Relaxed structures: Cu4TiS4

Superlattices of Cu4TiS4 and Li4TiS4 were built with (110) interfaces. Each has n planes of Cu and then n of Li, and n was varied. Indices refer to the conventional cell of the ordered crystal (I-42m). Each stands free: its atoms and lattice relaxed, so the two kinds of layer share one in-plane lattice. The two pure crystals are given unstrained, in the same structure.

Li2Cu2TiS4 (I-42m), 1 + 1 superlattice, relaxed in PBE (GPAW):
{"group": "I-42m", "cell": {"a": 5.702, "c": 10.274}, "sites": [["Cu", "4e", 0, 0, 0.267], ["Li", "4c", 0, 0.5, 0], ["S", "8i", 0.232, 0.232, 0.1295], ["Ti", "2a", 0, 0, 0]]}

Li4TiS4 (I-42m), relaxed in PBE (GPAW):
{"group": "I-42m", "cell": {"a": 5.893, "c": 10.827}, "sites": [["Li", "4c", 0, 0.5, 0], ["Li", "4e", 0, 0, 0.2807], ["S", "8i", 0.2213, 0.2213, 0.8794], ["Ti", "2a", 0, 0, 0]]}
